Relaxed structures from a DFT study of interstitial As in CeO2 (Fm-3m)

They can include metastable forms and reference structures, such as a clean host or a free molecule. Learned potentials proposed many of the starting structures, and made any amorphous part.

A periodic cell (AsCe20O40, charge +5), relaxed in HSE06:
61
Lattice="-2.7188 5.4377 8.1565 8.1565 5.4377 2.7188 -8.1565 5.4377 -2.7188" pbc="T T T"
O -6.794 6.715 -1.402
O -4.04 6.804 -1.334
Ce -2.695 2.664 0.041
Ce -5.437 5.419 -0.016
Ce -2.723 8.124 0.008
Ce -0.078 5.311 0.131
O 1.361 6.72 1.24
O -4.065 4.052 1.335
O -6.782 6.719 1.342
O 1.345 9.445 1.288
O -1.389 9.49 1.322
O 4.096 4.095 1.369
O -4.051 6.724 1.381
O -1.379 6.756 1.352
O -4.189 9.439 1.35
O -1.36 4.008 1.455
O 1.382 3.996 1.526
O 4.078 6.755 1.474
O -7.101 9.289 1.675
Ce -0.023 2.502 2.607
Ce -0.035 8.199 2.605
Ce -2.733 5.428 2.685
Ce 2.776 5.401 2.744
Ce -2.738 10.816 2.712
Ce -5.314 7.983 2.762
As -8.333 8.895 2.884
O -9.393 9.875 3.906
O -1.436 12.06 3.907
O 6.817 6.729 3.979
O -1.368 6.811 4.019
O 1.413 6.828 3.987
O -7.005 9.276 4.05
O 1.37 9.486 4.003
O 4.105 6.75 4.109
O -3.987 6.778 4.061
O -1.365 9.426 4.092
O -4.185 9.497 4.133
O -4.174 12.198 4.083
O -1.317 3.801 4.253
Ce -3.021 13.486 5.338
Ce 2.777 8.2 5.361
Ce -2.816 8.255 5.446
Ce 0.075 10.757 5.358
Ce -0.02 6.137 5.454
Ce -5.455 10.861 5.508
O -0.805 12.868 6.239
O 1.352 9.433 6.738
O 4.092 9.494 6.738
O -4.072 6.744 6.766
O -1.37 7.167 6.798
O -6.783 9.494 6.794
O -4.001 12.138 6.787
O 1.364 6.811 6.857
O -4.11 9.465 6.868
O -1.364 9.899 6.878
O 1.53 12.099 6.875
Ce -2.754 5.452 8.111
Ce 2.747 10.853 8.136
Ce 0.038 8.261 8.252
Ce 0.092 13.492 8.451
O 4.1 9.427 9.49

A periodic cell (AsCe20O40, charge +4, net moment 1 μB), relaxed in HSE06:
61
Lattice="-2.7188 5.4377 8.1565 8.1565 5.4377 2.7188 -8.1565 5.4377 -2.7188" pbc="T T T"
O -6.937 6.863 -1.477
O -4.106 4.101 -1.318
O -4.134 6.807 -1.297
As 0.021 2.06 0.02
Ce -2.878 2.831 0.01
Ce 0.022 5.436 0.021
Ce 0.022 10.245 0.021
Ce -5.443 5.418 0.079
Ce -2.767 8.053 0.051
O -6.785 6.815 1.332
O -4.118 4.102 1.368
O -1.376 4.076 1.413
O 1.414 4.078 1.42
O -4.072 6.769 1.412
O -1.329 6.75 1.42
O 1.42 6.752 1.372
O -1.38 9.406 1.387
O 1.388 9.407 1.423
O -4.081 9.504 1.359
Ce 2.76 5.43 2.726
Ce -5.416 8.15 2.74
Ce -2.754 10.856 2.712
Ce -2.683 5.429 2.76
Ce 0.052 8.054 2.81
Ce 0.011 2.832 2.92
O 6.958 6.86 3.937
O -4.043 9.54 4.038
O -1.379 12.245 4.022
O -1.318 4.101 4.148
O -4.046 6.814 4.147
O 1.412 6.769 4.115
O 4.148 6.815 4.09
O -9.451 9.406 4.093
O -6.751 9.504 4.12
O -1.357 9.539 4.05
O 1.36 9.504 4.124
O -4.087 12.206 4.084
O 1.368 4.102 4.162
O -1.297 6.807 4.177
Ce -2.686 8.269 5.278
Ce 0.008 10.867 5.439
Ce -2.726 13.491 5.389
Ce 0.08 5.419 5.487
Ce 2.74 8.15 5.459
Ce -5.436 10.867 5.473
O 1.333 6.815 6.829
O -4.088 9.514 6.779
O -1.299 9.514 6.787
O 1.443 9.54 6.832
O 4.121 9.504 6.794
O -4.095 12.188 6.827
O -1.346 12.188 6.779
O 1.396 12.207 6.787
O -3.896 6.861 6.956
O -1.477 6.86 6.979
Ce 2.768 10.856 8.12
Ce 0.092 13.491 8.149
Ce 0.202 8.27 8.189
O 4.094 9.406 9.494
O 1.43 9.539 9.518
O 1.458 12.245 9.496

A periodic cell (AsCe20O40, charge +3), relaxed in HSE06:
61
Lattice="-2.7188 5.4377 8.1565 8.1565 5.4377 2.7188 -8.1565 5.4377 -2.7188" pbc="T T T"
O -6.922 6.816 -1.462
O -4.116 4.092 -1.312
O -4.122 6.809 -1.304
As 0.022 2.163 0.02
Ce -2.868 2.816 0.012
Ce 0.022 5.41 0.022
Ce -2.746 8.058 0.047
Ce 0.022 10.328 0.021
Ce -5.459 5.425 0.054
O -6.786 6.819 1.338
O -4.125 4.093 1.361
O -1.414 4.094 1.449
O -1.323 6.748 1.408
O 1.408 6.748 1.367
O -4.07 6.774 1.403
O -1.371 9.406 1.377
O 1.378 9.407 1.414
O -4.076 9.507 1.354
O 1.451 4.096 1.456
Ce 2.753 5.424 2.727
Ce -5.416 8.152 2.741
Ce -2.73 10.863 2.698
Ce -2.684 5.423 2.752
Ce 0.048 8.059 2.789
Ce 0.013 2.817 2.91
O 6.942 6.815 3.952
O -4.038 9.531 4.032
O -1.364 9.53 4.04
O -1.372 12.247 4.034
O -4.045 6.818 4.141
O 1.404 6.774 4.113
O 4.142 6.82 4.089
O -9.461 9.406 4.103
O -6.756 9.508 4.126
O 1.354 9.506 4.12
O -4.079 12.211 4.086
O -1.311 4.092 4.159
O 1.363 4.094 4.169
O -1.302 6.81 4.166
Ce -2.688 8.252 5.288
Ce 0.009 10.861 5.447
Ce -2.722 13.497 5.41
Ce 0.055 5.426 5.501
Ce 2.74 8.152 5.459
Ce -5.427 10.861 5.473
O -4.124 9.533 6.744
O 1.34 6.819 6.83
O -1.262 9.533 6.75
O 1.449 9.531 6.838
O 4.125 9.507 6.799
O -4.083 12.186 6.833
O -1.352 12.185 6.791
O 1.394 12.212 6.796
O -3.911 6.816 6.94
O -1.46 6.816 6.965
Ce 2.781 10.864 8.144
Ce 0.192 8.253 8.187
Ce 0.071 13.496 8.152
O 4.102 9.408 9.503
O 1.441 9.529 9.511
O 1.448 12.247 9.502

A periodic cell (AsCe20O40, charge +2, net moment 1 μB), relaxed in HSE06:
61
Lattice="-2.7188 5.4377 8.1565 8.1565 5.4377 2.7188 -8.1565 5.4377 -2.7188" pbc="T T T"
O -6.885 6.826 -1.43
O -4.09 4.096 -1.326
O -4.105 6.807 -1.316
As 0.022 2.108 0.022
Ce -2.863 2.807 0.008
Ce -5.466 5.416 0.039
Ce 0.022 5.4 0.021
Ce -2.739 8.064 0.045
Ce 0.022 10.373 0.02
O -4.133 4.088 1.347
O -6.783 6.817 1.348
O -1.419 4.094 1.431
O -1.321 6.736 1.398
O 1.399 6.735 1.364
O -4.07 6.774 1.397
O -1.422 9.375 1.422
O -4.101 9.508 1.352
O 1.432 4.093 1.463
O 1.423 9.375 1.464
Ce -2.689 5.423 2.738
Ce 2.739 5.424 2.732
Ce -5.416 8.151 2.74
Ce -2.715 10.854 2.689
Ce 0.046 8.064 2.782
Ce 0.01 2.809 2.907
O 6.91 6.826 3.989
O -4.023 9.527 4.023
O -1.326 4.095 4.132
O -4.048 6.816 4.13
O -1.314 6.806 4.147
O 1.399 6.775 4.113
O 4.133 6.816 4.091
O -9.41 9.374 4.057
O -6.731 9.509 4.127
O -1.349 9.533 4.066
O 1.353 9.509 4.143
O -4.073 12.212 4.085
O -1.36 12.243 4.051
O 1.348 4.09 4.176
Ce -2.685 8.244 5.293
Ce -2.72 13.501 5.416
Ce 0.041 5.417 5.51
Ce 2.741 8.151 5.458
Ce -5.414 10.86 5.467
Ce 0.014 10.861 5.46
O -4.107 9.531 6.737
O 1.35 6.816 6.827
O -1.256 9.531 6.768
O 4.128 9.509 6.774
O -4.074 12.172 6.834
O -1.354 12.173 6.8
O 1.395 12.212 6.801
O -3.948 6.824 6.906
O -1.426 6.825 6.926
O 1.458 9.527 6.851
Ce 0.189 8.246 8.19
Ce 2.792 10.855 8.159
Ce 0.064 13.501 8.154
O 4.058 9.374 9.452
O 1.415 9.534 9.525
O 1.429 12.245 9.514

A periodic cell (AsCe20O40, net moment 1 μB), relaxed in HSE06:
61
Lattice="-2.7188 5.4377 8.1565 8.1565 5.4377 2.7188 -8.1565 5.4377 -2.7188" pbc="T T T"
O -6.829 6.779 -1.421
O -4.099 6.815 -1.347
Ce -2.749 2.707 -0.03
Ce -5.449 5.416 0.003
Ce -2.702 8.146 -0.021
O -1.354 4.021 1.29
O -6.755 6.706 1.257
O -3.974 6.711 1.33
O -1.327 6.777 1.323
O -4.056 9.498 1.337
O -4.082 4.029 1.354
O 1.353 4.037 1.394
O 4.05 4.078 1.363
O 1.321 6.707 1.435
O -1.375 9.495 1.357
O 1.307 9.53 1.443
O 4.078 6.743 1.477
Ce -0.047 2.624 2.503
Ce -2.671 5.373 2.695
Ce 2.745 5.44 2.745
Ce -5.137 8.001 2.73
Ce -0.016 8.185 2.713
As -7.764 8.563 2.71
Ce -2.718 10.877 2.73
O -1.426 4.121 3.971
O 6.773 6.762 4.018
O -1.375 6.926 4.032
O -6.852 9.462 3.952
O -1.375 12.254 3.987
O 1.275 3.977 4.131
O -3.971 6.717 4.109
O 1.39 6.818 4.084
O 4.08 6.767 4.129
O -4.054 9.516 4.107
O 1.355 9.491 4.125
O -9.66 9.615 4.091
O -1.351 9.576 4.097
O -4.079 12.214 4.106
Ce -0.119 5.753 5.441
Ce 2.729 8.156 5.445
Ce 0.015 10.844 5.437
Ce -2.754 13.598 5.416
Ce -2.742 8.227 5.473
Ce -5.431 10.917 5.475
O -4.111 6.818 6.779
O -1.424 6.93 6.805
O -4.073 9.545 6.781
O 1.343 9.473 6.804
O 4.056 9.471 6.795
O -6.752 9.558 6.799
O -1.348 9.561 6.818
O 1.434 12.099 6.841
O -4.129 12.24 6.775
O -1.455 12.207 6.765
O 1.363 6.812 6.854
Ce -2.717 10.891 8.143
Ce 0.013 8.194 8.188
Ce 2.709 10.854 8.155
Ce -0.069 13.532 8.313
O 4.021 9.496 9.505
Ce 5.404 10.846 10.834

A periodic cell (AsCe20O40, charge +5), relaxed in DD-RSH-CAM:
61
Lattice="-2.7188 5.4377 8.1565 8.1565 5.4377 2.7188 -8.1565 5.4377 -2.7188" pbc="T T T"
O -6.802 6.7 -1.407
O -4.049 6.823 -1.326
Ce -2.691 2.665 0.045
Ce -5.444 5.423 -0.02
Ce -2.729 8.131 0.006
Ce -0.083 5.296 0.146
O 1.352 6.712 1.235
O -4.061 4.041 1.332
O -6.774 6.729 1.339
O -1.391 6.783 1.344
O -4.206 9.423 1.33
O 1.344 9.435 1.285
O -1.395 9.518 1.333
O -4.056 6.711 1.391
O -1.352 4.019 1.461
O 1.397 3.988 1.536
O 4.072 6.769 1.477
O -7.123 9.293 1.696
Ce -0.01 2.494 2.611
Ce -0.043 8.2 2.6
Ce -2.737 5.448 2.674
Ce 2.791 5.413 2.737
Ce -2.738 10.827 2.721
Ce -5.318 7.979 2.768
As -8.345 8.894 2.89
O -9.379 9.903 3.885
O -1.419 12.038 3.902
O 6.824 6.749 3.977
O -1.362 6.799 4.008
O 1.419 6.836 3.994
O -7.018 9.245 4.049
O 1.367 9.497 4.001
O 4.119 6.741 4.115
O -3.982 6.796 4.066
O -1.365 9.407 4.098
O -4.188 9.515 4.117
O -4.172 12.217 4.082
O -1.324 3.764 4.262
Ce -3.026 13.481 5.332
Ce 2.782 8.208 5.353
Ce -2.819 8.251 5.436
Ce 0.072 10.751 5.363
Ce -0.016 6.144 5.46
Ce -5.449 10.867 5.516
O -0.813 12.88 6.245
O 1.348 9.416 6.73
O 4.092 9.508 6.746
O -4.074 6.715 6.763
O -1.359 7.19 6.784
O -6.783 9.502 6.789
O -4.018 12.109 6.782
O 1.373 6.806 6.867
O -4.107 9.439 6.862
O -1.361 9.926 6.89
O 1.528 12.078 6.869
Ce 2.749 10.849 8.131
Ce 0.048 8.264 8.253
Ce 0.091 13.496 8.456
O 4.12 9.392 9.505
O 1.394 9.554 9.51
Ce 5.389 10.888 10.834

A periodic cell (AsCe20O40, charge +4, net moment 1 μB), relaxed in DD-RSH-CAM:
61
Lattice="-2.7188 5.4377 8.1565 8.1565 5.4377 2.7188 -8.1565 5.4377 -2.7188" pbc="T T T"
O -6.94 6.875 -1.486
O -4.104 4.092 -1.319
O -4.132 6.804 -1.301
As 0.021 2.052 0.02
Ce -2.882 2.833 0.009
Ce 0.021 5.437 0.021
Ce 0.022 10.243 0.021
Ce -5.44 5.413 0.085
Ce -2.765 8.049 0.053
O -6.78 6.817 1.328
O -4.123 4.103 1.36
O -1.382 4.079 1.415
O 1.416 4.082 1.425
O -4.067 6.767 1.414
O -1.325 6.754 1.417
O 1.418 6.756 1.368
O -1.382 9.41 1.382
O 1.382 9.412 1.425
O -4.084 9.502 1.358
Ce 2.759 5.428 2.718
Ce -5.416 8.149 2.74
Ce -2.76 10.851 2.716
Ce -2.675 5.428 2.758
Ce 0.054 8.049 2.808
Ce 0.01 2.833 2.924
O 6.967 6.871 3.933
O -4.035 9.54 4.033
O -1.375 12.242 4.024
O -1.319 4.093 4.147
O 1.415 6.767 4.11
O 4.153 6.818 4.095
O -9.45 9.41 4.098
O -6.747 9.502 4.121
O -1.356 9.531 4.052
O 1.359 9.502 4.128
O -4.09 12.205 4.089
O 1.36 4.103 4.167
O -4.051 6.817 4.151
O -1.3 6.804 4.175
Ce -2.685 8.271 5.274
Ce 0 10.866 5.441
Ce -2.729 13.486 5.391
Ce 0.085 5.414 5.483
Ce 2.741 8.148 5.459
Ce -5.434 10.866 5.481
O 1.329 6.818 6.824
O -4.09 9.518 6.774
O -1.294 9.517 6.785
O 1.448 9.541 6.839
O 4.122 9.502 6.791
O -4.093 12.192 6.832
O -1.35 12.192 6.781
O 1.392 12.206 6.785
O -3.892 6.873 6.966
O -1.487 6.871 6.983
Ce 2.765 10.851 8.114
Ce 0.09 13.486 8.146
Ce 0.206 8.271 8.19
O 4.099 9.41 9.493
O 1.429 9.53 9.519
O 1.456 12.242 9.5

A periodic cell (AsCe20O40, charge +3), relaxed in DD-RSH-CAM:
61
Lattice="-2.7188 5.4377 8.1565 8.1565 5.4377 2.7188 -8.1565 5.4377 -2.7188" pbc="T T T"
O -6.924 6.825 -1.469
O -4.114 4.085 -1.316
O -4.12 6.799 -1.31
As 0.022 2.153 0.022
Ce -2.876 2.816 0.011
Ce 0.021 5.408 0.021
Ce -2.747 8.053 0.048
Ce 0.023 10.327 0.022
Ce -5.453 5.418 0.061
O -6.773 6.825 1.328
O -4.133 4.097 1.356
O -4.065 6.772 1.406
O -1.321 6.752 1.406
O 1.407 6.752 1.364
O -1.378 9.408 1.376
O 1.377 9.409 1.421
O -4.08 9.507 1.354
O -1.422 4.104 1.451
O 1.451 4.104 1.465
Ce 2.752 5.423 2.727
Ce -5.414 8.153 2.741
Ce -2.738 10.855 2.703
Ce -2.683 5.422 2.751
Ce 0.05 8.055 2.789
Ce 0.011 2.817 2.919
O 6.95 6.824 3.951
O -4.032 9.534 4.024
O -1.36 9.524 4.042
O -1.366 12.237 4.037
O 1.406 6.771 4.108
O 4.151 6.825 4.102
O -9.454 9.409 4.104
O -6.751 9.507 4.126
O 1.355 9.506 4.124
O -4.081 12.21 4.091
O -1.315 4.085 4.156
O 1.357 4.096 4.176
O -4.057 6.824 4.15
O -1.309 6.801 4.162
Ce -2.687 8.254 5.28
Ce 0.009 10.86 5.449
Ce -2.723 13.492 5.41
Ce 0.061 5.418 5.496
Ce 2.74 8.153 5.459
Ce -5.426 10.86 5.473
O -4.126 9.544 6.736
O -1.254 9.543 6.748
O 1.329 6.824 6.816
O 1.457 9.534 6.843
O 4.126 9.506 6.795
O -4.082 12.192 6.835
O -1.354 12.19 6.792
O 1.39 12.211 6.793
O -3.908 6.826 6.949
O -1.47 6.826 6.966
Ce 2.778 10.856 8.138
Ce 0.2 8.253 8.188
Ce 0.071 13.492 8.151
O 4.104 9.409 9.497
O 1.439 9.523 9.515
O 1.444 12.238 9.508

A periodic cell (AsCe20O40, charge +2, net moment 1 μB), relaxed in DD-RSH-CAM:
61
Lattice="-2.7188 5.4377 8.1565 8.1565 5.4377 2.7188 -8.1565 5.4377 -2.7188" pbc="T T T"
O -6.899 6.853 -1.456
O -4.083 4.084 -1.33
O -4.113 6.795 -1.316
As 0.022 2.136 0.021
Ce -2.867 2.81 0.004
Ce -5.461 5.399 0.05
Ce 0.021 5.399 0.021
Ce -2.742 8.059 0.049
Ce 0.022 10.356 0.021
O -4.142 4.087 1.337
O -6.773 6.822 1.324
O -1.438 4.107 1.428
O -1.309 6.742 1.403
O 1.404 6.741 1.352
O -4.055 6.772 1.408
O -1.454 9.373 1.44
O -4.119 9.506 1.351
O 1.429 4.106 1.481
O 1.441 9.372 1.497
Ce -2.682 5.422 2.74
Ce 2.741 5.423 2.724
Ce -5.416 8.146 2.74
Ce -2.725 10.836 2.694
Ce 0.05 8.059 2.785
Ce 0.006 2.81 2.91
O 6.936 6.854 3.975
O -9.377 9.373 4.04
O -4.014 9.525 4.013
O -1.36 12.232 4.042
O -1.329 4.083 4.125
O 1.41 6.773 4.097
O 4.155 6.821 4.101
O -6.712 9.506 4.128
O -1.346 9.521 4.072
O -4.084 12.21 4.101
O 1.338 4.087 4.186
O -4.057 6.822 4.153
O -1.315 6.795 4.156
O 1.352 9.506 4.162
Ce -2.68 8.247 5.289
Ce -2.725 13.497 5.414
Ce 0.051 5.399 5.504
Ce 2.741 8.145 5.458
Ce -5.416 10.859 5.474
Ce 0.006 10.86 5.458
O -4.104 9.545 6.718
O 1.326 6.821 6.817
O -1.237 9.545 6.771
O 4.129 9.507 6.756
O -4.08 12.179 6.847
O -1.366 12.18 6.794
O 1.38 12.21 6.79
O -3.933 6.854 6.934
O -1.454 6.854 6.94
O 1.468 9.524 6.861
Ce 2.787 10.837 8.149
Ce 0.067 13.497 8.149
Ce 0.192 8.248 8.194
O 4.041 9.372 9.42
O 1.408 9.522 9.528
O 1.438 12.233 9.514

A periodic cell (AsCe20O40, charge -1), relaxed in DD-RSH-CAM:
61
Lattice="-2.7188 5.4377 8.1565 8.1565 5.4377 2.7188 -8.1565 5.4377 -2.7188" pbc="T T T"
O -4.18 4.093 -1.35
O -6.58 6.679 -1.207
Ce -2.863 2.801 -0.071
Ce -5.45 5.434 0.035
Ce -0.042 5.491 0.041
Ce -2.709 8.168 -0.008
As -0.139 2.593 0.149
O -1.22 1.526 1.231
O -4.099 6.792 1.342
O 1.292 6.817 1.328
O -1.375 6.942 1.348
O -4.072 9.513 1.33
O 1.305 9.456 1.332
O -4.143 4.044 1.358
O 3.997 6.836 1.398
O -1.375 9.623 1.39
O 1.542 4.204 1.528
O -1.496 4.347 1.471
O -6.834 6.83 1.46
Ce -2.737 5.482 2.726
Ce 2.745 5.456 2.736
Ce -5.427 8.157 2.739
Ce -0.017 8.174 2.719
Ce -2.736 10.853 2.735
Ce 0.074 2.786 2.874
O -4.092 6.841 4.015
O -1.381 6.807 4.037
O -4.032 9.521 3.99
O -1.372 12.21 4.032
O -1.323 4.055 4.14
O 1.382 6.819 4.069
O 4.144 6.798 4.123
O -9.492 9.413 4.086
O -6.773 9.505 4.102
O -1.371 9.504 4.123
O 1.326 9.533 4.077
O -4.073 12.238 4.093
O 1.393 4.082 4.151
Ce 0.031 5.437 5.446
Ce -2.759 8.113 5.412
Ce 2.711 8.158 5.442
Ce -5.446 10.899 5.422
Ce -2.717 13.553 5.431
Ce -0.029 10.839 5.462
O -4.218 6.648 6.589
O -4.251 9.616 6.612
O -1.22 6.627 6.667
O 1.396 6.826 6.796
O 1.308 9.489 6.767
O 4.063 9.516 6.8
O -4.019 12.242 6.827
O -1.351 12.177 6.769
O 1.35 12.208 6.842
O -6.7 12.268 6.78
O -1.418 9.458 6.856
Ce 2.704 10.852 8.132
Ce -2.651 16.174 8.09
Ce 0.042 8.125 8.211
Ce -0.02 13.561 8.152
O 4.149 9.44 9.533
O 1.437 9.514 9.479

A periodic cell (AsCe20O40, charge +1), relaxed in DD-RSH-CAM:
61
Lattice="-2.7188 5.4377 8.1565 8.1565 5.4377 2.7188 -8.1565 5.4377 -2.7188" pbc="T T T"
O -6.845 6.782 -1.439
Ce -2.745 2.71 -0.032
Ce -5.442 5.41 -0.004
Ce -2.693 8.149 -0.019
O -6.695 6.638 1.234
O -4.074 4.046 1.333
O -1.334 4.022 1.257
O -4 6.762 1.335
O -1.329 6.78 1.33
O 1.36 4.057 1.389
O 4.055 4.085 1.376
O 1.357 6.764 1.398
O -4.061 9.481 1.362
O -1.351 9.511 1.363
O 1.37 9.462 1.435
O 4.009 6.788 1.456
Ce -0.051 2.638 2.493
Ce -2.682 5.388 2.678
Ce -5.176 7.998 2.719
Ce -0.028 8.184 2.739
As -7.776 8.586 2.71
Ce -2.72 10.878 2.745
Ce 2.744 5.422 2.762
O -1.483 4.14 3.91
O -6.853 9.428 4.008
O -1.351 12.261 4.032
O 1.309 3.987 4.129
O -3.999 6.764 4.061
O 1.349 6.785 4.087
O 4.061 6.757 4.113
O 6.752 6.786 4.051
O -1.365 6.903 4.074
O -4.072 9.501 4.075
O 1.341 9.463 4.129
O -1.359 9.571 4.099
O -4.074 12.217 4.106
O -9.666 9.623 4.194
Ce -0.125 5.732 5.442
Ce 2.715 8.152 5.439
Ce 0.046 10.894 5.442
Ce -2.734 13.627 5.412
Ce -2.737 8.235 5.464
Ce -5.424 10.905 5.456
O -6.793 9.481 6.743
O -4.123 6.803 6.785
O 1.347 6.789 6.814
O -1.392 6.925 6.772
O -4.092 9.543 6.758
O 1.326 9.458 6.801
O 4.027 9.48 6.795
O -1.363 9.588 6.815
O -6.789 12.225 6.79
O -4.085 12.229 6.768
O -1.364 12.288 6.844
O 1.441 12.084 6.928
Ce -2.715 10.893 8.13
Ce 0.017 8.199 8.178
Ce 2.707 10.837 8.15
Ce -0.072 13.52 8.362
O 4.029 9.474 9.5
Ce 5.397 10.849 10.836

A periodic cell (AsCe20O40, net moment 1 μB), relaxed in DD-RSH-CAM:
61
Lattice="-2.7188 5.4377 8.1565 8.1565 5.4377 2.7188 -8.1565 5.4377 -2.7188" pbc="T T T"
O -6.759 6.726 -1.485
Ce -2.737 2.705 -0.022
Ce -5.434 5.408 -0.019
Ce -2.668 8.151 -0.024
O -1.398 4.088 1.221
O -4.1 4.037 1.337
O 1.425 4.118 1.335
O -6.637 6.599 1.277
O -3.974 6.762 1.321
O -1.311 6.794 1.33
O -4.042 9.474 1.347
O 4.087 4.074 1.375
O 1.359 6.779 1.416
O -1.338 9.503 1.359
O 1.379 9.456 1.434
O 4.013 6.78 1.46
Ce -0.033 2.648 2.54
Ce -2.69 5.381 2.661
Ce -5.162 7.991 2.701
Ce -0.025 8.187 2.738
As -7.741 8.574 2.717
Ce -2.725 10.887 2.734
Ce 2.741 5.423 2.751
O -1.538 4.209 3.988
O 6.688 6.741 4.008
O -6.873 9.419 4.042
O -4.003 6.754 4.05
O 1.325 6.783 4.088
O 4.028 6.76 4.117
O -1.376 6.908 4.061
O 1.324 9.45 4.126
O -4.082 9.505 4.061
O -1.366 9.56 4.079
O -4.109 12.218 4.098
O -1.426 12.212 4.112
O 1.357 4.044 4.19
O -9.662 9.629 4.2
Ce -0.155 5.718 5.434
Ce 2.699 8.144 5.439
Ce -2.746 8.241 5.45
Ce 0.033 10.868 5.445
Ce -2.721 13.629 5.417
Ce -5.419 10.918 5.452
O -6.787 9.484 6.748
O -4.088 9.546 6.742
O -4.119 6.812 6.76
O 1.322 6.779 6.812
O -1.412 6.93 6.751
O 1.316 9.454 6.801
O 4.003 9.473 6.793
O -1.373 9.587 6.782
O -6.755 12.231 6.787
O -4.061 12.231 6.766
O 1.427 12.078 6.948
O -1.348 12.295 6.873
Ce 2.71 10.833 8.15
Ce -2.708 10.891 8.139
Ce 0.013 8.19 8.18
Ce -0.07 13.516 8.364
O 4.045 9.484 9.505
Ce 5.4 10.864 10.85

A periodic cell (AsCe20O40, charge +1), relaxed in HSE06:
61
Lattice="-2.7188 5.4377 8.1565 8.1565 5.4377 2.7188 -8.1565 5.4377 -2.7188" pbc="T T T"
O -6.833 6.782 -1.427
Ce -2.746 2.707 -0.033
Ce -5.439 5.411 -0.006
Ce -2.688 8.143 -0.022
O -6.697 6.658 1.244
O -4.076 4.029 1.326
O -1.34 4.019 1.266
O -3.98 6.738 1.339
O -1.313 6.778 1.331
O 1.359 4.056 1.401
O 4.054 4.082 1.38
O 1.363 6.764 1.406
O 4.016 6.788 1.445
O -4.066 9.474 1.358
O -1.364 9.504 1.362
O 1.36 9.466 1.414
Ce -0.046 2.641 2.5
Ce -2.678 5.377 2.683
Ce -5.167 7.997 2.724
Ce -0.025 8.188 2.73
As -7.789 8.543 2.714
Ce -2.721 10.878 2.735
Ce 2.74 5.417 2.761
O -1.457 4.157 3.942
O 6.765 6.776 4.037
O -6.879 9.42 4
O -1.354 12.262 4.019
O -3.994 6.749 4.076
O 4.065 6.75 4.106
O 1.354 6.782 4.085
O -1.371 6.916 4.063
O -4.083 9.508 4.083
O 1.347 9.468 4.116
O -1.365 9.578 4.097
O -4.076 12.219 4.099
O 1.29 3.981 4.151
O -9.652 9.633 4.168
Ce -0.133 5.725 5.443
Ce 2.723 8.148 5.437
Ce 0.04 10.867 5.439
Ce -2.737 13.626 5.413
Ce -2.748 8.235 5.465
Ce -5.426 10.917 5.454
O -6.808 9.494 6.741
O -4.122 6.818 6.783
O 1.346 6.786 6.821
O -1.406 6.932 6.781
O 1.336 9.461 6.804
O 4.042 9.476 6.787
O -4.102 9.554 6.765
O -1.366 9.591 6.815
O -6.789 12.235 6.793
O -4.078 12.241 6.77
O -1.364 12.285 6.847
O 1.434 12.098 6.917
Ce -2.715 10.896 8.137
Ce 0.013 8.196 8.182
Ce 2.711 10.846 8.155
Ce -0.072 13.518 8.356
O 4.032 9.493 9.497
Ce 5.399 10.855 10.839

A periodic cell (AsCe20O40, net moment 1 μB), relaxed in HSE06:
61
Lattice="-2.7188 5.4377 8.1565 8.1565 5.4377 2.7188 -8.1565 5.4377 -2.7188" pbc="T T T"
O -6.743 6.718 -1.46
Ce -2.739 2.705 -0.022
Ce -5.44 5.415 -0.004
Ce -2.675 8.148 -0.026
O -4.096 4.024 1.335
O -1.392 4.074 1.255
O 1.424 4.11 1.35
O -6.7 6.658 1.312
O -3.946 6.715 1.318
O -1.296 6.786 1.322
O -4.034 9.493 1.325
O 4.091 4.08 1.366
O 1.363 6.774 1.411
O 4.021 6.784 1.432
O -1.345 9.489 1.351
O 1.358 9.462 1.413
Ce -0.038 2.633 2.537
Ce -2.675 5.372 2.689
Ce 2.751 5.428 2.745
Ce -5.136 7.999 2.711
Ce -0.025 8.185 2.726
As -7.761 8.565 2.713
Ce -2.719 10.88 2.729
O -1.476 4.157 4.033
O 6.729 6.719 3.996
O -1.392 6.926 4.029
O -6.89 9.416 4.017
O -3.993 6.712 4.102
O 1.369 6.811 4.067
O 4.056 6.763 4.105
O -4.068 9.524 4.097
O 1.334 9.478 4.113
O -1.359 9.558 4.082
O -4.115 12.221 4.087
O -1.44 12.2 4.094
O 1.314 4.023 4.19
O -9.611 9.582 4.16
Ce -0.138 5.749 5.44
Ce 2.712 8.154 5.434
Ce 0.005 10.847 5.441
Ce -2.754 13.6 5.412
Ce -2.755 8.23 5.463
Ce -5.427 10.92 5.455
O -6.81 9.5 6.748
O -4.14 6.819 6.768
O 1.346 6.809 6.846
O -1.446 6.94 6.79
O -4.104 9.546 6.766
O 1.325 9.488 6.797
O 4.029 9.466 6.781
O -1.375 9.583 6.788
O -6.763 12.241 6.802
O -4.078 12.237 6.761
O 1.386 12.141 6.895
O -1.38 12.27 6.872
Ce -2.713 10.886 8.144
Ce 2.706 10.853 8.142
Ce 0.014 8.192 8.19
Ce -0.085 13.519 8.348
O 4.054 9.502 9.488
Ce 5.412 10.86 10.841
